Relaxed structures: Ti5Te4

In Ti5Te4, one Ti atom in 15 (12-fold site) was replaced by Cr, Cu or Pt. All runs used one cell of 27 atoms, in which the atoms and the lattice relaxed.

Ti5Te4 (I4/m), relaxed in r2SCAN+rVV10:
{"group": "I4/m", "cell": {"a": 10.14, "c": 3.736}, "sites": [["Te", "8h", 0.0587, 0.2792, 0], ["Ti", "2a", 0, 0, 0], ["Ti", "8h", 0.1224, 0.8136, 0.5]]}

Ti5Te4 (I4/m), relaxed in HSEsol:
{"group": "I4/m", "cell": {"a": 10.004, "c": 3.661}, "sites": [["Te", "8h", 0.055, 0.2803, 0], ["Ti", "2a", 0, 0, 0], ["Ti", "8h", 0.1277, 0.8115, 0.5]]}

Cr substituting for Ti (12-fold site) in Ti5Te4 (I4/m), 1 in 15, relaxed in r2SCAN:
{"group": "I4/m", "cell": {"a": 10.12, "c": 11.402}, "sites": [["Cr", "2a", 0, 0, 0], ["Te", "8h", 0.0611, 0.2759, 0], ["Te", "16i", 0.0644, 0.278, 0.3336], ["Ti", "4e", 0, 0, 0.3417], ["Ti", "8h", 0.1176, 0.8127, 0.5], ["Ti", "16i", 0.1118, 0.8218, 0.165]]}

Cr substituting for Ti (12-fold site) in Ti5Te4 (I4/m), 1 in 15, relaxed in PBEsol:
{"group": "I4/m", "cell": {"a": 9.999, "c": 11.046}, "sites": [["Cr", "2a", 0, 0, 0], ["Te", "8h", 0.0561, 0.2798, 0], ["Te", "16i", 0.0583, 0.2819, 0.3334], ["Ti", "4e", 0, 0, 0.3376], ["Ti", "8h", 0.1246, 0.8117, 0.5], ["Ti", "16i", 0.12, 0.8178, 0.1648]]}

Cr substituting for Ti (12-fold site) in Ti5Te4 (I4/m), 1 in 15, relaxed in r2SCAN+rVV10:
{"group": "I4/m", "cell": {"a": 10.071, "c": 11.294}, "sites": [["Cr", "2a", 0, 0, 0], ["Te", "8h", 0.0594, 0.2782, 0], ["Te", "16i", 0.0622, 0.2796, 0.3334], ["Ti", "4e", 0, 0, 0.3398], ["Ti", "8h", 0.1202, 0.8125, 0.5], ["Ti", "16i", 0.1148, 0.8203, 0.1645]]}

Cr substituting for Ti (12-fold site) in Ti5Te4 (I4/m), 1 in 15, relaxed in HSE06:
{"group": "I4/m", "cell": {"a": 10.041, "c": 11.147}, "sites": [["Cr", "2a", 0, 0, 0], ["Te", "8h", 0.0564, 0.2805, 0], ["Te", "16i", 0.0591, 0.2797, 0.333], ["Ti", "4e", 0, 0, 0.3385], ["Ti", "8h", 0.1253, 0.8109, 0.5], ["Ti", "16i", 0.1198, 0.8176, 0.1635]]}

Cr substituting for Ti (12-fold site) in Ti5Te4 (I4/m), 1 in 15, relaxed in HSEsol:
{"group": "I4/m", "cell": {"a": 9.947, "c": 11.009}, "sites": [["Cr", "2a", 0, 0, 0], ["Te", "8h", 0.0556, 0.281, 0], ["Te", "16i", 0.058, 0.2806, 0.333], ["Ti", "4e", 0, 0, 0.3379], ["Ti", "8h", 0.1262, 0.8106, 0.5], ["Ti", "16i", 0.1211, 0.8169, 0.1637]]}

Cu substituting for Ti (12-fold site) in Ti5Te4 (I4/m), 1 in 15, relaxed in r2SCAN:
{"group": "I4/m", "cell": {"a": 10.113, "c": 11.479}, "sites": [["Cu", "2a", 0, 0, 0], ["Te", "8h", 0.0623, 0.2759, 0], ["Te", "16i", 0.0654, 0.2786, 0.3343], ["Ti", "4e", 0, 0, 0.3463], ["Ti", "8h", 0.1177, 0.8109, 0.5], ["Ti", "16i", 0.1113, 0.822, 0.1697]]}

Cu substituting for Ti (12-fold site) in Ti5Te4 (I4/m), 1 in 15, relaxed in PBEsol:
{"group": "I4/m", "cell": {"a": 10.01, "c": 11.087}, "sites": [["Cu", "2a", 0, 0, 0], ["Te", "8h", 0.0576, 0.2837, 0], ["Te", "16i", 0.0592, 0.2808, 0.3332], ["Ti", "4e", 0, 0, 0.3408], ["Ti", "8h", 0.124, 0.8113, 0.5], ["Ti", "16i", 0.1196, 0.8171, 0.1663]]}

Cu substituting for Ti (12-fold site) in Ti5Te4 (I4/m), 1 in 15, relaxed in r2SCAN+rVV10:
{"group": "I4/m", "cell": {"a": 10.061, "c": 11.382}, "sites": [["Cu", "2a", 0, 0, 0], ["Te", "8h", 0.0605, 0.2782, 0], ["Te", "16i", 0.0634, 0.2799, 0.3341], ["Ti", "4e", 0, 0, 0.3448], ["Ti", "8h", 0.1199, 0.8109, 0.5], ["Ti", "16i", 0.1139, 0.8207, 0.1689]]}

Cu substituting for Ti (12-fold site) in Ti5Te4 (I4/m), 1 in 15, relaxed in HSE06:
{"group": "I4/m", "cell": {"a": 10.03, "c": 11.251}, "sites": [["Cu", "2a", 0, 0, 0], ["Te", "8h", 0.0575, 0.2799, 0], ["Te", "16i", 0.0596, 0.28, 0.334], ["Ti", "4e", 0, 0, 0.3427], ["Ti", "8h", 0.1249, 0.8099, 0.5], ["Ti", "16i", 0.1202, 0.8166, 0.1687]]}

Cu substituting for Ti (12-fold site) in Ti5Te4 (I4/m), 1 in 15, relaxed in HSEsol:
{"group": "I4/m", "cell": {"a": 9.939, "c": 11.114}, "sites": [["Cu", "2a", 0, 0, 0], ["Te", "8h", 0.0566, 0.2809, 0], ["Te", "16i", 0.0586, 0.2806, 0.3339], ["Ti", "4e", 0, 0, 0.342], ["Ti", "8h", 0.1258, 0.8099, 0.5], ["Ti", "16i", 0.1213, 0.8161, 0.1683]]}

Pt substituting for Ti (12-fold site) in Ti5Te4 (I4/m), 1 in 15, relaxed in r2SCAN:
{"group": "I4", "cell": {"a": 10.236, "c": 11.223}, "sites": [["Pt", "2a", 0, 0, 0.9648], ["Te", "8c", 0.0638, 0.2694, 0.3312], ["Te", "8c", 0.0659, 0.2969, 0.9999], ["Te", "8c", 0.0678, 0.2756, 0.6721], ["Ti", "2a", 0, 0, 0.3402], ["Ti", "2a", 0, 0, 0.6798], ["Ti", "8c", 0.1088, 0.8248, 0.1526], ["Ti", "8c", 0.1155, 0.8161, 0.5053], ["Ti", "8c", 0.1163, 0.8103, 0.8436]]}

Pt substituting for Ti (12-fold site) in Ti5Te4 (I4/m), 1 in 15, relaxed in PBEsol:
{"group": "I4", "cell": {"a": 10.101, "c": 10.905}, "sites": [["Pt", "2a", 0, 0, 0.971], ["Te", "8c", 0.0585, 0.2735, 0.3309], ["Te", "8c", 0.0605, 0.2997, 0.0001], ["Te", "8c", 0.0615, 0.2799, 0.6717], ["Ti", "2a", 0, 0, 0.3384], ["Ti", "2a", 0, 0, 0.6771], ["Ti", "8c", 0.1176, 0.8188, 0.1546], ["Ti", "8c", 0.1221, 0.8146, 0.5048], ["Ti", "8c", 0.1221, 0.8099, 0.8423]]}

Pt substituting for Ti (12-fold site) in Ti5Te4 (I4/m), 1 in 15, relaxed in r2SCAN+rVV10:
{"group": "I4", "cell": {"a": 10.178, "c": 11.139}, "sites": [["Pt", "2a", 0, 0, 0.9663], ["Te", "8c", 0.062, 0.271, 0.331], ["Te", "8c", 0.0638, 0.2988, 0], ["Te", "8c", 0.0659, 0.2772, 0.6722], ["Ti", "2a", 0, 0, 0.3392], ["Ti", "2a", 0, 0, 0.6791], ["Ti", "8c", 0.1117, 0.823, 0.1528], ["Ti", "8c", 0.1178, 0.8157, 0.5052], ["Ti", "8c", 0.1183, 0.8101, 0.8436]]}

Pt substituting for Ti (12-fold site) in Ti5Te4 (I4/m), 1 in 15, relaxed in HSE06:
{"group": "I4", "cell": {"a": 10.128, "c": 11.059}, "sites": [["Pt", "2a", 0, 0, 0.9668], ["Te", "8c", 0.0591, 0.2731, 0.3318], ["Te", "8c", 0.0604, 0.2958, 0.9999], ["Te", "8c", 0.0627, 0.2782, 0.6713], ["Ti", "2a", 0, 0, 0.3415], ["Ti", "2a", 0, 0, 0.6752], ["Ti", "8c", 0.1161, 0.8202, 0.1564], ["Ti", "8c", 0.1224, 0.8093, 0.8417], ["Ti", "8c", 0.123, 0.8135, 0.5038]]}

Pt substituting for Ti (12-fold site) in Ti5Te4 (I4/m), 1 in 15, relaxed in HSEsol:
{"group": "I4", "cell": {"a": 10.029, "c": 10.916}, "sites": [["Pt", "2a", 0, 0, 0.9687], ["Te", "8c", 0.0578, 0.2744, 0.3319], ["Te", "8c", 0.0591, 0.296, 0], ["Te", "8c", 0.061, 0.2794, 0.6711], ["Ti", "2a", 0, 0, 0.3404], ["Ti", "2a", 0, 0, 0.6744], ["Ti", "8c", 0.1185, 0.8183, 0.1575], ["Ti", "8c", 0.1237, 0.8089, 0.8408], ["Ti", "8c", 0.1243, 0.8131, 0.5037]]}
